Tetragonal Ta3Co5B2 from first principles

The starting structure is Materials Project mp-1189575.

VASP relaxed the atoms and the lattice in PBE, with PBE PAW potentials (B, Co, Ta_pv), a 520 eV cutoff, Gaussian smearing of 0.1 eV and 3×3×8 k-points along the computed cell's own vectors. The spins are collinear and spin–orbit coupling is left out, so no moment has an orbital part. An atom's moment is the part within a sphere round it, so the atoms' moments needn't add up to the cell's.

Computing times, on virtual CPUs of a shared Intel Xeon server
Method | k-points | Work | Runs | Total CPU time
PBE (VASP) | 3×3×8 | 1 cell of 20 atoms, relaxed | 4 | 2 h
A total includes any relaxation, mostly from another method's geometry, and further runs for band edges, spin states, other properties or references, whose cells and meshes can differ.

A machine-learned potential finds that the relaxed structure, once disturbed, distorts and gains about 25 meV per atom or more. The PBE formation energy is against the pure elements, each relaxed by the same method, and has no fitted corrections. In a test on known compounds, such values lay typically 0.05 eV per atom from measured enthalpies, and over 0.18 in one case of ten. It doesn't show whether the crystal is stable against other compounds.

Property | Method and value
Net spin moment of the 20-atom cell | PBE gives 0.10 μB
Formation energy | PBE gives −0.391 eV/atom
Volume | PBE gives 11.46 Å³ per atom

In PBE the state given has no atom with a moment of 0.1 μB or more, and no gap or one of under 0.1 eV. Its spins started with sizes of 2.5 μB on Co. The crystal was first relaxed from a start with parallel spins, and two other patterns of signs were then tried at that geometry. Both ended with much the same moments as the first. An order that wasn't tried may lie lower. The relaxation kept the symmetry of the atoms and their starting spins. Any distortions of under 0.02 Å were then averaged out.

The crystal is tetragonal, P4/mbm (No. 127), with a = 8.403 Å, c = 3.246 Å. These and the sites are of the conventional cell, and the computed one has 20 atoms.

Element | Site | Position | Spin moment in PBE (μB)
B | 4g | 0.1189, 0.3811, 0 | 0.00
Co | 2c | 0, 1/2, 1/2 | 0.01
Co | 8j | 0.0698, 0.2204, 1/2 | 0.01
Ta | 2a | 0, 0, 0 | 0.00
Ta | 4g | 0.3255, 0.1745, 0 | 0.00